Crystal record: La4PdPt3Si4 (C2)

La4PdPt3Si4 was built from LaPdSi (I41md) by replacing 75% of the Pd by Pt in an ordered pattern.

How was it computed?
r2SCAN: meta-GGA DFT (VASP), gave the structure
PBEsol: plane-wave DFT (VASP), relaxed for itself
MACE-MPA-0: machine-learned potential, relaxed for itself
BEEF-vdW: plane-wave DFT (VASP), at the r2SCAN geometry

Computing times, on virtual CPUs of a shared Intel Xeon server
Method | k-points | One run
r2SCAN (VASP) | 5×5×5 | not given
PBEsol (VASP) | 5×5×5 | not given
BEEF-vdW (VASP) | 5×5×5 | not given
MACE-MPA-0 | n/a | under 1 s on 1 CPU
PBEsol+DMFT (w2dynamics) | 6×6×6 | 17 min on 8 CPUs
One run is the wall time to compute the 12-atom cell from scratch, at fixed geometry with those k-points, plus any analysis of its bands, orbitals and charges, which differs between methods. DMFT's k-points and times are for primitive cells, which can have fewer atoms, and one run covers its bands and all the iterations of its loop.

BEEF-vdW is a GGA with nonlocal correlation for dispersion forces, fitted with surface chemistry in mind. The density of states is a broadened average over interpolated bands, and can be 20% or more from the value at the Fermi level itself. The k-mesh alone can make changes of about 3% in the density of states, so its trend here is hardly resolved.

Where are the atoms?
data_La4PdPt3Si4
_symmetry_space_group_name_H-M 'C2'
_symmetry_Int_Tables_number 5
_cell_length_a 6.046
_cell_length_b 14.628
_cell_length_c 6.042
_cell_angle_alpha 90
_cell_angle_beta 90.44
_cell_angle_gamma 90
loop_
_atom_site_label
_atom_site_fract_x
_atom_site_fract_y
_atom_site_fract_z
Si1 0.2532 0.8303 0.2468
Si2 0 0.5804 0
Si3 0 0.0825 0.5
Pt1 0.2496 0.6632 0.2486
Pt2 0 0.4132 0
Pd1 0 0.9128 0.5
La1 0.2518 0.2504 0.2508
La2 0 0.0015 0
La3 0 0.5009 0.5

What does the calculation predict?
Property | r2SCAN | PBEsol | MACE-MPA-0 | BEEF-vdW
Formation energy (eV/atom) | −1.202 | −1.105 | −1.104 | n/a
Volume per atom (Å³) | 22.26 | 21.61 | 22.63 | n/a
Bulk modulus (GPa) | n/a | n/a | 84 | n/a
Density of states within 0.4 eV of E_F (states/eV per atom) | 0.60 | 0.68 | n/a | 0.66

It has no band gap in r2SCAN. Dynamical mean-field theory (PBEsol+DMFT in w2dynamics; U = 5.1 eV and J = 0.7 eV on Pd d; no 4f states) describes the paramagnet at 600 K. Such results depend on U and J. The paramagnet is a Fermi liquid. It has a mass enhancement of 1.0 and no large unscreened d moment.

What is known of its stability?
At 0 K, MACE-MPA-0 finds no imaginary vibration in a supercell of 48 atoms.